Relaxed structures: MgC2

The amount of Ru in MgC2 was varied, by putting it in place of one Mg atom in cells of 48, 24 and 12 atoms. In each cell the atoms and the lattice relaxed.

Ru substituting for Mg in MgC2 (P42/mnm), 6.25% Ru, relaxed in r2SCAN (our DFT code):
{"group": "Immm", "cell": {"a": 9.767, "b": 11.054, "c": 11.111}, "sites": [["C", "4g", 0, 0.1847, 0], ["C", "4g", 0, 0.2985, 0], ["C", "4h", 0, 0.1941, 0.5], ["C", "4h", 0, 0.3066, 0.5], ["C", "8l", 0, 0.0568, 0.2183], ["C", "8l", 0, 0.4438, 0.2474], ["C", "8m", 0.2397, 0, 0.0565], ["C", "8m", 0.2451, 0, 0.444], ["C", "16o", 0.25, 0.2483, 0.194], ["Mg", "2b", 0, 0.5, 0.5], ["Mg", "2c", 0, 0, 0.5], ["Mg", "2d", 0, 0.5, 0], ["Mg", "8l", 0, 0.251, 0.2273], ["Mg", "8m", 0.2493, 0, 0.2493], ["Mg", "8n", 0.2463, 0.2593, 0.5], ["Ru", "2a", 0, 0, 0]]}

Ru substituting for Mg in MgC2 (P42/mnm), 6.25% Ru, relaxed in PBEsol (our DFT code):
{"group": "Immm", "cell": {"a": 9.695, "b": 11.013, "c": 11.076}, "sites": [["C", "4g", 0, 0.1837, 0], ["C", "4g", 0, 0.2988, 0], ["C", "4h", 0, 0.1936, 0.5], ["C", "4h", 0, 0.3072, 0.5], ["C", "8l", 0, 0.0575, 0.2132], ["C", "8l", 0, 0.4432, 0.2489], ["C", "8m", 0.2367, 0, 0.0571], ["C", "8m", 0.245, 0, 0.4435], ["C", "16o", 0.25, 0.2523, 0.3065], ["Mg", "2b", 0, 0.5, 0.5], ["Mg", "2c", 0, 0, 0.5], ["Mg", "2d", 0, 0.5, 0], ["Mg", "8l", 0, 0.2509, 0.2289], ["Mg", "8m", 0.2493, 0, 0.2493], ["Mg", "8n", 0.2478, 0.2609, 0.5], ["Ru", "2a", 0, 0, 0]]}

Ru substituting for Mg in MgC2 (P42/mnm), 12.5% Ru, relaxed in r2SCAN (our DFT code):
{"group": "Fmmm", "cell": {"a": 9.634, "b": 10.935, "c": 11.07}, "sites": [["C", "8h", 0, 0.1869, 0], ["C", "8h", 0, 0.1982, 0.5], ["C", "16j", 0.25, 0.25, 0.1938], ["C", "16m", 0, 0.0574, 0.2182], ["C", "16n", 0.2448, 0, 0.0567], ["Mg", "4b", 0, 0, 0.5], ["Mg", "8c", 0, 0.25, 0.25], ["Mg", "8d", 0.25, 0, 0.25], ["Mg", "8e", 0.25, 0.25, 0], ["Ru", "4a", 0, 0, 0]]}

Ru substituting for Mg in MgC2 (P42/mnm), 12.5% Ru, relaxed in PBEsol (our DFT code):
{"group": "Fmmm", "cell": {"a": 9.54, "b": 10.87, "c": 11.051}, "sites": [["C", "8h", 0, 0.1859, 0], ["C", "8h", 0, 0.1977, 0.5], ["C", "16j", 0.25, 0.25, 0.1934], ["C", "16m", 0, 0.0582, 0.2121], ["C", "16n", 0.2424, 0, 0.0572], ["Mg", "4b", 0, 0, 0.5], ["Mg", "8c", 0, 0.25, 0.25], ["Mg", "8d", 0.25, 0, 0.25], ["Mg", "8e", 0.25, 0.25, 0], ["Ru", "4a", 0, 0, 0]]}

Ru substituting for Mg in MgC2 (P42/mnm), 25% Ru, spin-polarized, relaxed in r2SCAN (VASP):
{"group": "Immm", "cell": {"a": 5.405, "b": 5.507, "c": 9.513}, "sites": [["C", "4e", 0.1171, 0.5, 0.5], ["C", "4f", 0.1158, 0.5, 0], ["C", "8l", 0, 0.1146, 0.2359], ["Mg", "2c", 0, 0, 0.5], ["Mg", "4j", 0, 0.5, 0.2522], ["Ru", "2a", 0, 0, 0]]}

Ru substituting for Mg in MgC2 (P42/mnm), 25% Ru, spin-polarized, relaxed in PBEsol (our DFT code) (doubtful):
{"group": "Immm", "cell": {"a": 5.378, "b": 5.468, "c": 9.435}, "sites": [["C", "4e", 0.1171, 0.5, 0.5], ["C", "4f", 0.1185, 0.5, 0], ["C", "8l", 0, 0.1161, 0.2675], ["Mg", "2a", 0, 0, 0], ["Mg", "4j", 0, 0.5, 0.2471], ["Ru", "2c", 0, 0, 0.5]]}
